Relaxed structures: Ti2Se3

A uniaxial stress strained Ti2Se3 along [11-20]. Positive strain is tensile. The atoms and the rest of the lattice relaxed, so that the only stress is the imposed one.

Ti2Se3 (R-3m), relaxed in BEEF-vdW (VASP):
{"group": "R-3m", "cell": {"a": 3.654, "c": 28.275}, "sites": [["Se", "3a", 0, 0, 0], ["Se", "6c", 0, 0, 0.2258], ["Ti", "6c", 0, 0, 0.3887]]}

Ti2Se3 (R-3m), relaxed in optB88-vdW (CP2K):
{"group": "R-3m", "cell": {"a": 3.645, "c": 27.416}, "sites": [["Se", "3a", 0, 0, 0], ["Se", "6c", 0, 0, 0.2221], ["Ti", "6c", 0, 0, 0.391]]}

Ti2Se3 (R-3m), -1% uniaxial strain along [11-20], relaxed in r2SCAN+rVV10 (our DFT code):
{"group": "C2/m", "cell": {"a": 6.287, "b": 3.587, "c": 9.302, "beta": 103.29}, "sites": [["Se", "2a", 0, 0, 0], ["Se", "4i", 0.2225, 0, 0.6672], ["Ti", "4i", 0.1097, 0.5, 0.8289]]}

Ti2Se3 (R-3m), -1% uniaxial strain along [11-20], relaxed in rVV10 (our DFT code):
{"group": "C2/m", "cell": {"a": 6.358, "b": 3.63, "c": 9.406, "beta": 103.3}, "sites": [["Se", "2a", 0, 0, 0], ["Se", "4i", 0.221, 0, 0.6629], ["Ti", "4i", 0.1085, 0.5, 0.8249]]}

Ti2Se3 (R-3m), -1% uniaxial strain along [11-20], relaxed in BEEF-vdW (VASP):
{"group": "C2/m", "cell": {"a": 6.337, "b": 3.617, "c": 9.708, "beta": 102.86}, "sites": [["Se", "2a", 0, 0, 0], ["Se", "4i", 0.2255, 0, 0.6768], ["Ti", "4i", 0.1111, 0.5, 0.8333]]}

Ti2Se3 (R-3m), -1% uniaxial strain along [11-20], relaxed in optB88-vdW (CP2K):
{"group": "C2/m", "cell": {"a": 6.322, "b": 3.608, "c": 9.43, "beta": 103.2}, "sites": [["Se", "2a", 0, 0, 0], ["Se", "4i", 0.2219, 0, 0.6657], ["Ti", "4i", 0.1089, 0.5, 0.8265]]}

Ti2Se3 (R-3m), +1% uniaxial strain along [11-20], relaxed in r2SCAN+rVV10 (our DFT code):
{"group": "C2/m", "cell": {"a": 6.261, "b": 3.659, "c": 9.224, "beta": 102.81}, "sites": [["Se", "2a", 0, 0, 0], ["Se", "4i", 0.2227, 0, 0.6681], ["Ti", "4i", 0.11, 0.5, 0.8294]]}

Ti2Se3 (R-3m), +1% uniaxial strain along [11-20], relaxed in rVV10 (our DFT code):
{"group": "C2/m", "cell": {"a": 6.341, "b": 3.703, "c": 9.308, "beta": 102.87}, "sites": [["Se", "2a", 0, 0, 0], ["Se", "4i", 0.2213, 0, 0.664], ["Ti", "4i", 0.1087, 0.5, 0.826]]}

Ti2Se3 (R-3m), +1% uniaxial strain along [11-20], relaxed in BEEF-vdW (VASP):
{"group": "C2/m", "cell": {"a": 6.319, "b": 3.69, "c": 9.64, "beta": 102.34}, "sites": [["Se", "2a", 0, 0, 0], ["Se", "4i", 0.2263, 0, 0.6788], ["Ti", "4i", 0.1114, 0.5, 0.8348]]}

Ti2Se3 (R-3m), +1% uniaxial strain along [11-20], relaxed in optB88-vdW (CP2K):
{"group": "C2/m", "cell": {"a": 6.305, "b": 3.681, "c": 9.334, "beta": 102.74}, "sites": [["Se", "2a", 0, 0, 0], ["Se", "4i", 0.2225, 0, 0.6668], ["Ti", "4i", 0.1093, 0.5, 0.8276]]}

Ti2Se3 (R-3m), +2% uniaxial strain along [11-20], relaxed in r2SCAN+rVV10 (our DFT code):
{"group": "C2/m", "cell": {"a": 6.246, "b": 3.696, "c": 9.19, "beta": 102.57}, "sites": [["Se", "2a", 0, 0, 0], ["Se", "4i", 0.2229, 0, 0.6684], ["Ti", "4i", 0.1098, 0.5, 0.8295]]}

Ti2Se3 (R-3m), +2% uniaxial strain along [11-20], relaxed in rVV10 (our DFT code):
{"group": "C2/m", "cell": {"a": 6.329, "b": 3.74, "c": 9.264, "beta": 102.64}, "sites": [["Se", "2a", 0, 0, 0], ["Se", "4i", 0.2216, 0, 0.6644], ["Ti", "4i", 0.1087, 0.5, 0.8263]]}

Ti2Se3 (R-3m), +2% uniaxial strain along [11-20], relaxed in BEEF-vdW (VASP):
{"group": "C2/m", "cell": {"a": 6.306, "b": 3.727, "c": 9.608, "beta": 102.08}, "sites": [["Se", "2a", 0, 0, 0], ["Se", "4i", 0.2269, 0, 0.6795], ["Ti", "4i", 0.1118, 0.5, 0.8351]]}

Ti2Se3 (R-3m), +2% uniaxial strain along [11-20], relaxed in optB88-vdW (CP2K):
{"group": "C2/m", "cell": {"a": 6.292, "b": 3.718, "c": 9.293, "beta": 102.5}, "sites": [["Se", "2a", 0, 0, 0], ["Se", "4i", 0.2228, 0, 0.6672], ["Ti", "4i", 0.1095, 0.5, 0.8279]]}

Ti2Se3 (R-3m), +2% uniaxial strain along [11-20], other dimensions held, relaxed in r2SCAN+rVV10 (our DFT code):
{"group": "C2/m", "cell": {"a": 6.275, "b": 3.696, "c": 9.262, "beta": 103.05}, "sites": [["Se", "2a", 0, 0, 0], ["Se", "4i", 0.2206, 0, 0.6705], ["Ti", "4i", 0.1089, 0.5, 0.8304]]}

Ti2Se3 (R-3m), +2% uniaxial strain along [11-20], other dimensions held, relaxed in rVV10 (our DFT code):
{"group": "C2/m", "cell": {"a": 6.35, "b": 3.74, "c": 9.355, "beta": 103.08}, "sites": [["Se", "2a", 0, 0, 0], ["Se", "4i", 0.2192, 0, 0.6666], ["Ti", "4i", 0.1077, 0.5, 0.8271]]}

Ti2Se3 (R-3m), +2% uniaxial strain along [11-20], other dimensions held, relaxed in BEEF-vdW (VASP):
{"group": "C2/m", "cell": {"a": 6.328, "b": 3.727, "c": 9.67, "beta": 102.6}, "sites": [["Se", "2a", 0, 0, 0], ["Se", "4i", 0.2238, 0, 0.6815], ["Ti", "4i", 0.1104, 0.5, 0.8361]]}

Ti2Se3 (R-3m), +2% uniaxial strain along [11-20], other dimensions held, relaxed in optB88-vdW (CP2K):
{"group": "C2/m", "cell": {"a": 6.313, "b": 3.718, "c": 9.381, "beta": 102.96}, "sites": [["Se", "2a", 0, 0, 0], ["Se", "4i", 0.2202, 0, 0.6695], ["Ti", "4i", 0.1085, 0.5, 0.8289]]}
